Relaxed structures: InGaSSe

Biaxial strain was applied to InGaSSe in the (0001) plane. Positive strain is tensile. The atoms and the rest of the lattice relaxed, so that the only stress is the imposed one.

InGaSSe (R3m), relaxed in HSE06+D3 (VASP):
{"group": "R3m", "cell": {"a": 3.8, "c": 49.592}, "sites": [["Ga", "3a", 0, 0, 0.4443], ["Ga", "3a", 0, 0, 0.9443], ["In", "3a", 0, 0, 0.4973], ["In", "3a", 0, 0, 0.9971], ["S", "3a", 0, 0, 0.0915], ["S", "3a", 0, 0, 0.1881], ["Se", "3a", 0, 0, 0.5881], ["Se", "3a", 0, 0, 0.6916]]}

InGaSSe (R3m), -1.6% biaxial strain in the (0001) plane, relaxed in HSE06+D3 (VASP):
{"group": "R3m", "cell": {"a": 3.739, "c": 49.957}, "sites": [["Ga", "3a", 0, 0, 0.4444], ["Ga", "3a", 0, 0, 0.9445], ["In", "3a", 0, 0, 0.497], ["In", "3a", 0, 0, 0.9969], ["S", "3a", 0, 0, 0.0912], ["S", "3a", 0, 0, 0.1884], ["Se", "3a", 0, 0, 0.5879], ["Se", "3a", 0, 0, 0.6918]]}

InGaSSe (R3m), -1.6% biaxial strain in the (0001) plane, relaxed in rVV10 (our DFT code):
{"group": "R3m", "cell": {"a": 3.823, "c": 48.894}, "sites": [["Ga", "3a", 0, 0, 0.4434], ["Ga", "3a", 0, 0, 0.9435], ["In", "3a", 0, 0, 0.4979], ["In", "3a", 0, 0, 0.9978], ["S", "3a", 0, 0, 0.0893], ["S", "3a", 0, 0, 0.1903], ["Se", "3a", 0, 0, 0.5859], ["Se", "3a", 0, 0, 0.694]]}

InGaSSe (R3m), -1.6% biaxial strain in the (0001) plane, relaxed in r2SCAN+D3(BJ) (our DFT code):
{"group": "R3m", "cell": {"a": 3.737, "c": 49.154}, "sites": [["Ga", "3a", 0, 0, 0.444], ["Ga", "3a", 0, 0, 0.9442], ["In", "3a", 0, 0, 0.4973], ["In", "3a", 0, 0, 0.9972], ["S", "3a", 0, 0, 0.0904], ["S", "3a", 0, 0, 0.1893], ["Se", "3a", 0, 0, 0.5872], ["Se", "3a", 0, 0, 0.6928]]}

InGaSSe (R3m), -1.6% biaxial strain in the (0001) plane, relaxed in LDA (CP2K):
{"group": "R3m", "cell": {"a": 3.701, "c": 47.949}, "sites": [["Ga", "3a", 0, 0, 0.4436], ["Ga", "3a", 0, 0, 0.9438], ["In", "3a", 0, 0, 0.4976], ["In", "3a", 0, 0, 0.9976], ["S", "3a", 0, 0, 0.0892], ["S", "3a", 0, 0, 0.1905], ["Se", "3a", 0, 0, 0.586], ["Se", "3a", 0, 0, 0.6941]]}

InGaSSe (R3m), -0.8% biaxial strain in the (0001) plane, relaxed in HSE06+D3 (VASP):
{"group": "R3m", "cell": {"a": 3.77, "c": 49.804}, "sites": [["Ga", "3a", 0, 0, 0.0556], ["Ga", "3a", 0, 0, 0.5556], ["In", "3a", 0, 0, 0.003], ["In", "3a", 0, 0, 0.5028], ["S", "3a", 0, 0, 0.8118], ["S", "3a", 0, 0, 0.9086], ["Se", "3a", 0, 0, 0.3083], ["Se", "3a", 0, 0, 0.412]]}

InGaSSe (R3m), -0.8% biaxial strain in the (0001) plane, relaxed in rVV10 (our DFT code):
{"group": "R3m", "cell": {"a": 3.854, "c": 48.621}, "sites": [["Ga", "3a", 0, 0, 0.0566], ["Ga", "3a", 0, 0, 0.5567], ["In", "3a", 0, 0, 0.002], ["In", "3a", 0, 0, 0.5019], ["S", "3a", 0, 0, 0.8097], ["S", "3a", 0, 0, 0.9106], ["Se", "3a", 0, 0, 0.306], ["Se", "3a", 0, 0, 0.4141]]}

InGaSSe (R3m), -0.8% biaxial strain in the (0001) plane, relaxed in r2SCAN+D3(BJ) (our DFT code):
{"group": "R3m", "cell": {"a": 3.767, "c": 48.913}, "sites": [["Ga", "3a", 0, 0, 0.4439], ["Ga", "3a", 0, 0, 0.944], ["In", "3a", 0, 0, 0.4974], ["In", "3a", 0, 0, 0.9973], ["S", "3a", 0, 0, 0.0905], ["S", "3a", 0, 0, 0.1893], ["Se", "3a", 0, 0, 0.5872], ["Se", "3a", 0, 0, 0.6927]]}

InGaSSe (R3m), -0.8% biaxial strain in the (0001) plane, relaxed in LDA (CP2K):
{"group": "R3m", "cell": {"a": 3.731, "c": 47.671}, "sites": [["Ga", "3a", 0, 0, 0.4435], ["Ga", "3a", 0, 0, 0.9436], ["In", "3a", 0, 0, 0.4978], ["In", "3a", 0, 0, 0.9977], ["S", "3a", 0, 0, 0.0892], ["S", "3a", 0, 0, 0.1905], ["Se", "3a", 0, 0, 0.5859], ["Se", "3a", 0, 0, 0.6941]]}

InGaSSe (R3m), +0.8% biaxial strain in the (0001) plane, relaxed in HSE06+D3 (VASP):
{"group": "R3m", "cell": {"a": 3.83, "c": 49.392}, "sites": [["Ga", "3a", 0, 0, 0.4442], ["Ga", "3a", 0, 0, 0.9442], ["In", "3a", 0, 0, 0.4975], ["In", "3a", 0, 0, 0.9972], ["S", "3a", 0, 0, 0.0916], ["S", "3a", 0, 0, 0.188], ["Se", "3a", 0, 0, 0.5881], ["Se", "3a", 0, 0, 0.6914]]}

InGaSSe (R3m), +0.8% biaxial strain in the (0001) plane, relaxed in rVV10 (our DFT code):
{"group": "R3m", "cell": {"a": 3.916, "c": 48.053}, "sites": [["Ga", "3a", 0, 0, 0.443], ["Ga", "3a", 0, 0, 0.943], ["In", "3a", 0, 0, 0.4986], ["In", "3a", 0, 0, 0.9984], ["S", "3a", 0, 0, 0.0894], ["S", "3a", 0, 0, 0.1902], ["Se", "3a", 0, 0, 0.5858], ["Se", "3a", 0, 0, 0.694]]}

InGaSSe (R3m), +0.8% biaxial strain in the (0001) plane, relaxed in r2SCAN+D3(BJ) (our DFT code):
{"group": "R3m", "cell": {"a": 3.828, "c": 48.405}, "sites": [["Ga", "3a", 0, 0, 0.0563], ["Ga", "3a", 0, 0, 0.5563], ["In", "3a", 0, 0, 0.0024], ["In", "3a", 0, 0, 0.5022], ["S", "3a", 0, 0, 0.8109], ["S", "3a", 0, 0, 0.9094], ["Se", "3a", 0, 0, 0.3074], ["Se", "3a", 0, 0, 0.4128]]}

InGaSSe (R3m), +0.8% biaxial strain in the (0001) plane, relaxed in LDA (CP2K):
{"group": "R3m", "cell": {"a": 3.791, "c": 47.092}, "sites": [["Ga", "3a", 0, 0, 0.0568], ["Ga", "3a", 0, 0, 0.5568], ["In", "3a", 0, 0, 0.002], ["In", "3a", 0, 0, 0.5018], ["S", "3a", 0, 0, 0.8095], ["S", "3a", 0, 0, 0.9107], ["Se", "3a", 0, 0, 0.306], ["Se", "3a", 0, 0, 0.4142]]}

InGaSSe (R3m), +1.6% biaxial strain in the (0001) plane, relaxed in HSE06+D3 (VASP):
{"group": "R3m", "cell": {"a": 3.861, "c": 49.177}, "sites": [["Ga", "3a", 0, 0, 0.0559], ["Ga", "3a", 0, 0, 0.5559], ["In", "3a", 0, 0, 0.0026], ["In", "3a", 0, 0, 0.5024], ["S", "3a", 0, 0, 0.8121], ["S", "3a", 0, 0, 0.9083], ["Se", "3a", 0, 0, 0.3086], ["Se", "3a", 0, 0, 0.4118]]}

InGaSSe (R3m), +1.6% biaxial strain in the (0001) plane, relaxed in rVV10 (our DFT code):
{"group": "R3m", "cell": {"a": 3.947, "c": 47.76}, "sites": [["Ga", "3a", 0, 0, 0.0572], ["Ga", "3a", 0, 0, 0.5572], ["In", "3a", 0, 0, 0.0015], ["In", "3a", 0, 0, 0.5012], ["S", "3a", 0, 0, 0.8098], ["S", "3a", 0, 0, 0.9105], ["Se", "3a", 0, 0, 0.3061], ["Se", "3a", 0, 0, 0.4143]]}

InGaSSe (R3m), +1.6% biaxial strain in the (0001) plane, relaxed in r2SCAN+D3(BJ) (our DFT code):
{"group": "R3m", "cell": {"a": 3.859, "c": 48.142}, "sites": [["Ga", "3a", 0, 0, 0.0565], ["Ga", "3a", 0, 0, 0.5564], ["In", "3a", 0, 0, 0.0022], ["In", "3a", 0, 0, 0.502], ["S", "3a", 0, 0, 0.8109], ["S", "3a", 0, 0, 0.9093], ["Se", "3a", 0, 0, 0.3074], ["Se", "3a", 0, 0, 0.4129]]}

InGaSSe (R3m), +1.6% biaxial strain in the (0001) plane, relaxed in LDA (CP2K):
{"group": "R3m", "cell": {"a": 3.821, "c": 46.781}, "sites": [["Ga", "3a", 0, 0, 0.0569], ["Ga", "3a", 0, 0, 0.557], ["In", "3a", 0, 0, 0.0017], ["In", "3a", 0, 0, 0.5016], ["S", "3a", 0, 0, 0.8095], ["S", "3a", 0, 0, 0.9107], ["Se", "3a", 0, 0, 0.3059], ["Se", "3a", 0, 0, 0.4143]]}

InGaSSe (R3m), +1.6% biaxial strain in the (0001) plane, other dimensions held, relaxed in HSE06+D3 (VASP):
{"group": "R3m", "cell": {"a": 3.861, "c": 49.619}, "sites": [["Ga", "3a", 0, 0, 0.0557], ["Ga", "3a", 0, 0, 0.5557], ["In", "3a", 0, 0, 0.0028], ["In", "3a", 0, 0, 0.5026], ["S", "3a", 0, 0, 0.8125], ["S", "3a", 0, 0, 0.9079], ["Se", "3a", 0, 0, 0.3091], ["Se", "3a", 0, 0, 0.4114]]}

InGaSSe (R3m), +1.6% biaxial strain in the (0001) plane, other dimensions held, relaxed in rVV10 (our DFT code):
{"group": "R3m", "cell": {"a": 3.947, "c": 48.345}, "sites": [["Ga", "3a", 0, 0, 0.0569], ["Ga", "3a", 0, 0, 0.5569], ["In", "3a", 0, 0, 0.0017], ["In", "3a", 0, 0, 0.5015], ["S", "3a", 0, 0, 0.8103], ["S", "3a", 0, 0, 0.9101], ["Se", "3a", 0, 0, 0.3066], ["Se", "3a", 0, 0, 0.4138]]}

InGaSSe (R3m), +1.6% biaxial strain in the (0001) plane, other dimensions held, relaxed in r2SCAN+D3(BJ) (our DFT code):
{"group": "R3m", "cell": {"a": 3.859, "c": 48.665}, "sites": [["Ga", "3a", 0, 0, 0.0562], ["Ga", "3a", 0, 0, 0.5562], ["In", "3a", 0, 0, 0.0025], ["In", "3a", 0, 0, 0.5022], ["S", "3a", 0, 0, 0.8114], ["S", "3a", 0, 0, 0.9089], ["Se", "3a", 0, 0, 0.3079], ["Se", "3a", 0, 0, 0.4124]]}

InGaSSe (R3m), +1.6% biaxial strain in the (0001) plane, other dimensions held, relaxed in LDA (CP2K):
{"group": "R3m", "cell": {"a": 3.821, "c": 47.391}, "sites": [["Ga", "3a", 0, 0, 0.0566], ["Ga", "3a", 0, 0, 0.5566], ["In", "3a", 0, 0, 0.0021], ["In", "3a", 0, 0, 0.5018], ["S", "3a", 0, 0, 0.8101], ["S", "3a", 0, 0, 0.9102], ["Se", "3a", 0, 0, 0.3066], ["Se", "3a", 0, 0, 0.4138]]}
